Relaxed structures: CdZn3S3Se

The amount of P in CdZn3S3Se was varied, by putting it in place of one S atom (site 2 of 6) in cells of 32 and 16 atoms. In each cell the atoms and the lattice relaxed.

P substituting for S (site 2 of 6) in CdZn3S3Se (Cm), 8.33% P, spin-polarized, relaxed in PBEsol:
32
Lattice="-0.0003 7.7697 -0.0007 -0.5997 3.8843 6.7499 12.9796 -1.9429 0.008" pbc="T T T"
Zn 12.895 1.943 0.017
Zn 12.888 5.826 0.02
S 2.222 0 0.269
P 2.177 3.884 0.314
Zn 9.752 -0.008 0.843
Zn 9.742 3.892 0.834
S 12.05 -0.011 1.08
S 12.042 3.895 1.076
Zn 6.333 1.939 1.662
Zn 6.315 5.83 1.659
Se 8.77 1.941 1.933
Se 8.746 5.828 1.931
Zn 2.868 3.884 2.499
Zn 2.828 7.769 2.496
Se 5.315 3.882 2.677
Se 5.285 7.772 2.66
Zn 12.65 -0.007 3.362
Zn 12.645 3.89 3.36
S 2.007 1.943 3.484
S 2.006 5.825 3.484
Zn 9.535 1.936 4.268
Zn 9.519 5.833 4.26
S 11.853 1.94 4.439
S 11.827 5.828 4.427
Cd 6.269 3.883 5.081
Cd 6.217 7.77 5.081
S 8.742 3.882 5.298
S 8.706 7.771 5.292
Cd 2.69 5.886 5.91
Cd 2.684 9.652 5.909
S 5.171 5.811 6.196
S 5.164 9.728 6.192

P substituting for S (site 2 of 6) in CdZn3S3Se (Cm), 16.7% P, relaxed in PBEsol:
16
Lattice="0 3.8399 0 0.621 0 -6.7936 -13.0419 -1.9199 0.0273" pbc="T T T"
P -10.231 1.92 -6.453
Zn -2.634 1.92 -5.959
S -0.335 1.92 -5.712
Zn -6.073 0 -5.118
Se -3.633 0 -4.847
Zn -9.566 1.92 -4.251
Se -7.103 1.92 -4.085
Zn 0.277 1.92 -3.427
S -10.42 0 -3.249
Zn -2.856 0 -2.516
S -0.548 0 -2.343
Cd -6.14 1.92 -1.684
S -3.664 1.92 -1.461
Cd -9.709 0 -0.824
S -7.229 0 -0.546
Zn -0.094 0 0.001
